Monoclinic RhLi2Ga from first principles

RhLi2Ga was derived from RhZn2Ga (P21/m) by replacing Zn by Li.

The geometry is from r2SCAN (VASP, 520 eV cutoff) under symmetry constraints. Values from PBEsol (GPAW) and the machine-learned potential PET-OMAD-S follow a separate relaxation.

Computing times, on virtual CPUs of a shared Intel Xeon server
Method | k-points | One run
r2SCAN (VASP) | 8×10×8 | not given
PBEsol (GPAW) | 8×10×8 | 84 s on 6 CPUs
PET-OMAD-S | n/a | under 1 s on 1 CPU
One run is the wall time to compute the 8-atom cell from scratch, at fixed geometry with those k-points, plus any analysis of its bands, orbitals and charges, which differs between methods.

The cell's proportions changed by 71% as it relaxed. The density of states is a broadened average over interpolated bands, and can be 20% or more from the value at the Fermi level itself.

Formation energy (eV/atom): r2SCAN gives −0.461, PBEsol gives −0.413, PET-OMAD-S gives −0.418
Volume per atom (Å³): r2SCAN gives 13.65, PBEsol gives 13.71, PET-OMAD-S gives 13.50
Bulk modulus (GPa): PET-OMAD-S gives 68
Density of states within 0.4 eV of E_F (states/eV per atom): r2SCAN gives 0.36, PBEsol gives 0.38

It has no band gap in r2SCAN, and the states at the Fermi level are mainly Rh d.

A sample of this composition has been made, with a cell that fits F-43m (quoted by Czybulka et al., 1990).

At 0 K, PET-OMAD-S finds no imaginary vibration in a supercell of 64 atoms.

The crystal is monoclinic (P21/m). Its primitive cell in POSCAR format:
RhLi2Ga
1.0
4.8716 0 1.3522
0 4.327 0
0.4987 0 5.3207
Li Ga Rh
4 2 2
Direct
0.1307 0.75 0.6321
0.8693 0.25 0.3679
0.6476 0.75 0.6359
0.3524 0.25 0.3641
0.6544 0.75 0.119
0.3456 0.25 0.881
0.1515 0.75 0.1143
0.8485 0.25 0.8857